ScAl6GaAs8 (P3m1)

ScAl6GaAs8 was built from ScIn6GaN8 (P3m1; itself made from InN by substitution) by replacing In by Al, then replacing N by As.

Method
r2SCAN: meta-GGA DFT (VASP), gave the structure
HSE06: hybrid DFT (VASP), relaxed for itself
PBEsol: plane-wave DFT (VASP), relaxed for itself

Computing times, on virtual CPUs of a shared Intel Xeon server
Method | k-points | One run
r2SCAN (VASP) | 8×8×1 | 4.6 min on 2 CPUs
PBEsol (VASP) | 8×8×1 | 3.1 min on 1 CPU
mTASK (VASP) | 8×8×1 | 31 min on 1 CPU
DD-r2SCANH (VASP) | 5×5×1 | 7.2 min on 16 CPUs
HSE06 (VASP) | 4×4×1 | 4.1 min on 16 CPUs
One run is the wall time to compute the 16-atom cell from scratch, at fixed geometry with those k-points, plus any analysis of its bands, orbitals and charges, which differs between methods. One run of DD-r2SCANH (VASP) leaves out the run for its permittivity. Semilocal runs correct the energies, forces and stresses of HSE06 (VASP) for a coarse k-mesh, and a single run's time leaves them out.

The HSE06 k-mesh is coarse, which can put its gap about 0.05 eV off.

Structure
Trigonal, P3m1 (No. 156), with a = 4.028 Å, c = 26.790 Å
As 1b (1/3, 2/3, 0.2134), 1a (0, 0, 0.0907), 1b (1/3, 2/3, 0.4766), 1a (0, 0, 0.3351), 1b (1/3, 2/3, 0.7226), 1a (0, 0, 0.6002), 1b (1/3, 2/3, 0.9681), 1a (0, 0, 0.8457)
Sc 1b (1/3, 2/3, 0.3765)
Ga 1a (0, 0, 0.7535)
Al 1b (1/3, 2/3, 0.1212), 1a (0, 0, 0.9985), 1a (0, 0, 0.2438), 1b (1/3, 2/3, 0.6304), 1a (0, 0, 0.5080), 1b (1/3, 2/3, 0.8758)

Properties
Property | r2SCAN | HSE06 | PBEsol
Band gap (eV) | 1.22 | 1.66 | 0.95
Formation energy (eV/atom) | −0.645 | −0.653 | −0.447
Volume per atom (Å³) | 23.52 | 23.54 | 23.48
Harmonic-mean electron mass (m_e) | 2.320 | n/a | n/a
Harmonic-mean hole mass (m_e) | 0.32 | 0.32 | 0.28
Highest TO phonon at Γ (cm⁻¹) | n/a | n/a | 376

In r2SCAN the gap is indirect; the valence edge is mainly As p.

Stability
At 0 K, PBEsol finds it unstable against strain.